Relaxed structures: CuInTe2

Biaxial strain was applied to CuInTe2 in the (110) plane. Positive strain is tensile. The atoms and the rest of the lattice relaxed, so that the only stress is the imposed one.

CuInTe2 (I-42d), relaxed in PBE+D4 (CP2K):
{"group": "I-42d", "cell": {"a": 6.241, "c": 12.512}, "sites": [["Cu", "4a", 0, 0, 0], ["In", "4b", 0, 0, 0.5], ["Te", "8d", 0.216, 0.75, 0.125]]}

CuInTe2 (I-42d), +0.75% biaxial strain in the (110) plane, relaxed in PBE (VASP):
{"group": "Fdd2", "cell": {"a": 8.852, "b": 8.968, "c": 12.734}, "sites": [["Cu", "8a", 0, 0, 0.2504], ["In", "8a", 0, 0, 0.7507], ["Te", "16b", 0.0175, 0.2325, 0.3744]]}

CuInTe2 (I-42d), +0.75% biaxial strain in the (110) plane, relaxed in PBE+D4 (CP2K):
{"group": "Fdd2", "cell": {"a": 8.771, "b": 8.892, "c": 12.608}, "sites": [["Cu", "8a", 0, 0, 0.2504], ["In", "8a", 0, 0, 0.751], ["Te", "16b", 0.0168, 0.2329, 0.3743]]}

CuInTe2 (I-42d), +1.5% biaxial strain in the (110) plane, relaxed in PBE (VASP):
{"group": "Fdd2", "cell": {"a": 8.807, "b": 9.035, "c": 12.829}, "sites": [["Cu", "8a", 0, 0, 0.2491], ["In", "8a", 0, 0, 0.7487], ["Te", "16b", 0.0174, 0.2674, 0.6261]]}

CuInTe2 (I-42d), +1.5% biaxial strain in the (110) plane, relaxed in PBE+D4 (CP2K):
{"group": "Fdd2", "cell": {"a": 8.719, "b": 8.958, "c": 12.701}, "sites": [["Cu", "8a", 0, 0, 0.2507], ["In", "8a", 0, 0, 0.752], ["Te", "16b", 0.0165, 0.2328, 0.3737]]}

CuInTe2 (I-42d), +2.25% biaxial strain in the (110) plane, relaxed in PBE (VASP):
{"group": "Fdd2", "cell": {"a": 8.764, "b": 9.102, "c": 12.923}, "sites": [["Cu", "8a", 0, 0, 0.2488], ["In", "8a", 0, 0, 0.7482], ["Te", "16b", 0.0174, 0.2673, 0.6265]]}

CuInTe2 (I-42d), +2.25% biaxial strain in the (110) plane, relaxed in PBE+D4 (CP2K):
{"group": "Fdd2", "cell": {"a": 8.671, "b": 9.024, "c": 12.795}, "sites": [["Cu", "8a", 0, 0, 0.2491], ["In", "8a", 0, 0, 0.7472], ["Te", "16b", 0.0163, 0.2674, 0.6269]]}

CuInTe2 (I-42d), +2.25% biaxial strain in the (110) plane, other dimensions held, relaxed in PBE (VASP):
{"group": "Fdd2", "cell": {"a": 8.901, "b": 9.102, "c": 12.923}, "sites": [["Cu", "8a", 0, 0, 0.2493], ["In", "8a", 0, 0, 0.749], ["Te", "16b", 0.0171, 0.267, 0.6259]]}

CuInTe2 (I-42d), +2.25% biaxial strain in the (110) plane, other dimensions held, relaxed in PBE+D4 (CP2K):
{"group": "Fdd2", "cell": {"a": 8.826, "b": 9.024, "c": 12.795}, "sites": [["Cu", "8a", 0, 0, 0.2497], ["In", "8a", 0, 0, 0.7484], ["Te", "16b", 0.0164, 0.267, 0.626]]}
